Relaxed structures: LaGaO3

In LaGaO3, every La atom was replaced by Y or Lu. Each began in the structure of LaGaO3, and the atoms and the lattice relaxed within its symmetry.

LaGaO3 (Pm-3m), unstable to distortion according to a learned potential, relaxed in HSE06 (VASP):
{"group": "Pm-3m", "cell": {"a": 3.873}, "sites": [["Ga", "1b", 0.5, 0.5, 0.5], ["La", "1a", 0, 0, 0], ["O", "3c", 0, 0.5, 0.5]]}

LaGaO3 (Pm-3m), unstable to distortion according to a learned potential, relaxed in BEEF-vdW (VASP):
{"group": "Pm-3m", "cell": {"a": 3.926}, "sites": [["Ga", "1b", 0.5, 0.5, 0.5], ["La", "1a", 0, 0, 0], ["O", "3c", 0, 0.5, 0.5]]}

LaGaO3 (Pm-3m), unstable to distortion according to a learned potential, relaxed in WC (GPAW):
{"group": "Pm-3m", "cell": {"a": 3.897}, "sites": [["Ga", "1b", 0.5, 0.5, 0.5], ["La", "1a", 0, 0, 0], ["O", "3c", 0, 0.5, 0.5]]}

LaGaO3 (Pm-3m), unstable to distortion according to a learned potential, relaxed in rSCAN (GPAW):
{"group": "Pm-3m", "cell": {"a": 3.897}, "sites": [["Ga", "1b", 0.5, 0.5, 0.5], ["La", "1a", 0, 0, 0], ["O", "3c", 0, 0.5, 0.5]]}

LaGaO3 (Pm-3m), unstable to distortion according to a learned potential, relaxed in vdW-DF-C09 (SIESTA):
{"group": "Pm-3m", "cell": {"a": 3.885}, "sites": [["Ga", "1b", 0.5, 0.5, 0.5], ["La", "1a", 0, 0, 0], ["O", "3c", 0, 0.5, 0.5]]}

YGaO3 (Pm-3m), unstable to distortion according to a learned potential, relaxed in PBEsol (VASP):
{"group": "Pm-3m", "cell": {"a": 3.791}, "sites": [["Ga", "1b", 0.5, 0.5, 0.5], ["O", "3c", 0, 0.5, 0.5], ["Y", "1a", 0, 0, 0]]}

YGaO3 (Pm-3m), unstable to distortion according to a learned potential, relaxed in r2SCAN (VASP):
{"group": "Pm-3m", "cell": {"a": 3.801}, "sites": [["Ga", "1b", 0.5, 0.5, 0.5], ["O", "3c", 0, 0.5, 0.5], ["Y", "1a", 0, 0, 0]]}

YGaO3 (Pm-3m), unstable to distortion according to a learned potential, relaxed in BEEF-vdW (VASP):
{"group": "Pm-3m", "cell": {"a": 3.843}, "sites": [["Ga", "1b", 0.5, 0.5, 0.5], ["O", "3c", 0, 0.5, 0.5], ["Y", "1a", 0, 0, 0]]}

YGaO3 (Pm-3m), unstable to distortion according to a learned potential, relaxed in WC (GPAW):
{"group": "Pm-3m", "cell": {"a": 3.829}, "sites": [["Ga", "1b", 0.5, 0.5, 0.5], ["O", "3c", 0, 0.5, 0.5], ["Y", "1a", 0, 0, 0]]}

YGaO3 (Pm-3m), unstable to distortion according to a learned potential, relaxed in rSCAN (GPAW):
{"group": "Pm-3m", "cell": {"a": 3.821}, "sites": [["Ga", "1b", 0.5, 0.5, 0.5], ["O", "3c", 0, 0.5, 0.5], ["Y", "1a", 0, 0, 0]]}

YGaO3 (Pm-3m), unstable to distortion according to a learned potential, relaxed in vdW-DF-C09 (SIESTA):
{"group": "Pm-3m", "cell": {"a": 3.811}, "sites": [["Ga", "1b", 0.5, 0.5, 0.5], ["O", "3c", 0, 0.5, 0.5], ["Y", "1a", 0, 0, 0]]}

LuGaO3 (Pm-3m), unstable to distortion according to a learned potential, relaxed in PBEsol (VASP):
{"group": "Pm-3m", "cell": {"a": 3.775}, "sites": [["Ga", "1b", 0.5, 0.5, 0.5], ["Lu", "1a", 0, 0, 0], ["O", "3c", 0, 0.5, 0.5]]}

LuGaO3 (Pm-3m), unstable to distortion according to a learned potential, relaxed in r2SCAN (VASP):
{"group": "Pm-3m", "cell": {"a": 3.781}, "sites": [["Ga", "1b", 0.5, 0.5, 0.5], ["Lu", "1a", 0, 0, 0], ["O", "3c", 0, 0.5, 0.5]]}

LuGaO3 (Pm-3m), unstable to distortion according to a learned potential, relaxed in BEEF-vdW (VASP):
{"group": "Pm-3m", "cell": {"a": 3.832}, "sites": [["Ga", "1b", 0.5, 0.5, 0.5], ["Lu", "1a", 0, 0, 0], ["O", "3c", 0, 0.5, 0.5]]}

LuGaO3 (Pm-3m), unstable to distortion according to a learned potential, relaxed in WC (GPAW):
{"group": "Pm-3m", "cell": {"a": 3.816}, "sites": [["Ga", "1b", 0.5, 0.5, 0.5], ["Lu", "1a", 0, 0, 0], ["O", "3c", 0, 0.5, 0.5]]}

LuGaO3 (Pm-3m), unstable to distortion according to a learned potential, relaxed in rSCAN (GPAW):
{"group": "Pm-3m", "cell": {"a": 3.803}, "sites": [["Ga", "1b", 0.5, 0.5, 0.5], ["Lu", "1a", 0, 0, 0], ["O", "3c", 0, 0.5, 0.5]]}

LuGaO3 (Pm-3m), unstable to distortion according to a learned potential, relaxed in vdW-DF-C09 (SIESTA):
{"group": "Pm-3m", "cell": {"a": 3.79}, "sites": [["Ga", "1b", 0.5, 0.5, 0.5], ["Lu", "1a", 0, 0, 0], ["O", "3c", 0, 0.5, 0.5]]}

YGaO3 (Pm-3m), held on the lattice of LaGaO3, relaxed in HSE06 (VASP):
{"group": "Pm-3m", "cell": {"a": 3.874}, "sites": [["Ga", "1b", 0.5, 0.5, 0.5], ["O", "3c", 0, 0.5, 0.5], ["Y", "1a", 0, 0, 0]]}

YGaO3 (Pm-3m), held on the lattice of LaGaO3, relaxed in PBEsol (VASP):
{"group": "Pm-3m", "cell": {"a": 3.866}, "sites": [["Ga", "1b", 0.5, 0.5, 0.5], ["O", "3c", 0, 0.5, 0.5], ["Y", "1a", 0, 0, 0]]}

YGaO3 (Pm-3m), held on the lattice of LaGaO3, relaxed in r2SCAN (VASP):
{"group": "Pm-3m", "cell": {"a": 3.883}, "sites": [["Ga", "1b", 0.5, 0.5, 0.5], ["O", "3c", 0, 0.5, 0.5], ["Y", "1a", 0, 0, 0]]}

YGaO3 (Pm-3m), held on the lattice of LaGaO3, relaxed in BEEF-vdW (VASP):
{"group": "Pm-3m", "cell": {"a": 3.926}, "sites": [["Ga", "1b", 0.5, 0.5, 0.5], ["O", "3c", 0, 0.5, 0.5], ["Y", "1a", 0, 0, 0]]}

YGaO3 (Pm-3m), held on the lattice of LaGaO3, relaxed in WC (GPAW):
{"group": "Pm-3m", "cell": {"a": 3.897}, "sites": [["Ga", "1b", 0.5, 0.5, 0.5], ["O", "3c", 0, 0.5, 0.5], ["Y", "1a", 0, 0, 0]]}

YGaO3 (Pm-3m), held on the lattice of LaGaO3, relaxed in rSCAN (GPAW):
{"group": "Pm-3m", "cell": {"a": 3.897}, "sites": [["Ga", "1b", 0.5, 0.5, 0.5], ["O", "3c", 0, 0.5, 0.5], ["Y", "1a", 0, 0, 0]]}

YGaO3 (Pm-3m), held on the lattice of LaGaO3, relaxed in vdW-DF-C09 (SIESTA):
{"group": "Pm-3m", "cell": {"a": 3.885}, "sites": [["Ga", "1b", 0.5, 0.5, 0.5], ["O", "3c", 0, 0.5, 0.5], ["Y", "1a", 0, 0, 0]]}
